Relaxed structures: BaPbZr2O6

In BaPbZr2O6, every Zr atom was replaced by Ti, Sn or Hf. Each began in the structure of BaPbZr2O6, and the atoms and the lattice relaxed within its symmetry.

BaPbHf2O6 (Amm2), relaxed in PBE (GPAW) (doubtful):
{"group": "Amm2", "cell": {"a": 8.387, "b": 5.921, "c": 5.982}, "sites": [["Ba", "2b", 0.5, 0, 0.0168], ["Hf", "4c", 0.2495, 0, 0.5166], ["O", "2a", 0, 0, 0.5508], ["O", "2b", 0.5, 0, 0.5253], ["O", "8f", 0.2509, 0.2422, 0.784], ["Pb", "2a", 0, 0, 0.952]]}

BaPbTi2O6 (Amm2), held on the lattice of BaPbZr2O6, relaxed in PBE (GPAW):
{"group": "Amm2", "cell": {"a": 8.395, "b": 5.938, "c": 6.015}, "sites": [["Ba", "2b", 0.5, 0, 0.0054], ["O", "2a", 0, 0, 0.553], ["O", "2b", 0.5, 0, 0.5344], ["O", "8f", 0.2515, 0.2414, 0.3028], ["Pb", "2a", 0, 0, 0.9342], ["Ti", "4c", 0.2517, 0, 0.4879]]}
